Relaxed structures: ScS

In ScS, a fraction x of the Sc atoms was replaced by Mn. Every composition used one cell of 8 atoms with 4 of these sites, and the atoms and the lattice relaxed.

ScS (Fm-3m), relaxed in r2SCAN (VASP):
{"group": "Fm-3m", "cell": {"a": 5.218}, "sites": [["S", "4b", 0, 0, 0.5], ["Sc", "4a", 0, 0, 0]]}

ScS (Fm-3m), relaxed in LDA (GPAW):
{"group": "Fm-3m", "cell": {"a": 5.096}, "sites": [["S", "4b", 0, 0, 0.5], ["Sc", "4a", 0, 0, 0]]}

ScS (Fm-3m), relaxed in MS-PBEl (VASP):
{"group": "Fm-3m", "cell": {"a": 5.238}, "sites": [["S", "4b", 0, 0, 0.5], ["Sc", "4a", 0, 0, 0]]}

ScS (Fm-3m), relaxed in r2SCAN+rVV10 (VASP):
{"group": "Fm-3m", "cell": {"a": 5.202}, "sites": [["S", "4b", 0, 0, 0.5], ["Sc", "4a", 0, 0, 0]]}

Sc3MnS4 (Pm-3m), spin-polarized, unstable to distortion according to a learned potential, relaxed in PBEsol (VASP):
{"group": "Pm-3m", "cell": {"a": 5.129}, "sites": [["Mn", "1a", 0, 0, 0], ["S", "1b", 0.5, 0.5, 0.5], ["S", "3d", 0, 0, 0.5], ["Sc", "3c", 0, 0.5, 0.5]]}

ScMnS2 (P4/mmm), spin-polarized, relaxed in r2SCAN (VASP):
{"group": "P4/mmm", "cell": {"a": 3.673, "c": 5.209}, "sites": [["Mn", "1a", 0, 0, 0], ["S", "1b", 0, 0, 0.5], ["S", "1c", 0.5, 0.5, 0], ["Sc", "1d", 0.5, 0.5, 0.5]]}

ScMnS2 (P4/mmm), spin-polarized, relaxed in PBEsol (VASP):
{"group": "P4/mmm", "cell": {"a": 3.609, "c": 5.098}, "sites": [["Mn", "1a", 0, 0, 0], ["S", "1b", 0, 0, 0.5], ["S", "1c", 0.5, 0.5, 0], ["Sc", "1d", 0.5, 0.5, 0.5]]}

ScMnS2 (P4/mmm), spin-polarized, relaxed in LDA (GPAW):
{"group": "P4/mmm", "cell": {"a": 3.539, "c": 4.986}, "sites": [["Mn", "1a", 0, 0, 0], ["S", "1b", 0, 0, 0.5], ["S", "1c", 0.5, 0.5, 0], ["Sc", "1d", 0.5, 0.5, 0.5]]}

ScMnS2 (P4/mmm), spin-polarized, relaxed in MS-PBEl (VASP):
{"group": "P4/mmm", "cell": {"a": 3.686, "c": 5.224}, "sites": [["Mn", "1a", 0, 0, 0], ["S", "1b", 0, 0, 0.5], ["S", "1c", 0.5, 0.5, 0], ["Sc", "1d", 0.5, 0.5, 0.5]]}

ScMnS2 (P4/mmm), spin-polarized, relaxed in r2SCAN+rVV10 (VASP):
{"group": "P4/mmm", "cell": {"a": 3.662, "c": 5.188}, "sites": [["Mn", "1a", 0, 0, 0], ["S", "1b", 0, 0, 0.5], ["S", "1c", 0.5, 0.5, 0], ["Sc", "1d", 0.5, 0.5, 0.5]]}

ScMn3S4 (Pm-3m), spin-polarized, not the ground state, relaxed in PBEsol (VASP):
{"group": "Pm-3m", "cell": {"a": 5.049}, "sites": [["Mn", "3d", 0, 0, 0.5], ["S", "1a", 0, 0, 0], ["S", "3c", 0, 0.5, 0.5], ["Sc", "1b", 0.5, 0.5, 0.5]]}

MnS (Fm-3m), spin-polarized, relaxed in r2SCAN (VASP):
{"group": "Fm-3m", "cell": {"a": 5.222}, "sites": [["Mn", "4a", 0, 0, 0], ["S", "4b", 0, 0, 0.5]]}

MnS (Fm-3m), spin-polarized, relaxed in PBEsol (VASP):
{"group": "Fm-3m", "cell": {"a": 4.937}, "sites": [["Mn", "4a", 0, 0, 0], ["S", "4b", 0, 0, 0.5]]}

MnS (Fm-3m), spin-polarized, relaxed in MS-PBEl (VASP):
{"group": "Fm-3m", "cell": {"a": 5.242}, "sites": [["Mn", "4a", 0, 0, 0], ["S", "4b", 0, 0, 0.5]]}

MnS (Fm-3m), spin-polarized, relaxed in LDA (SIESTA):
{"group": "Fm-3m", "cell": {"a": 4.843}, "sites": [["Mn", "4a", 0, 0, 0], ["S", "4b", 0, 0, 0.5]]}
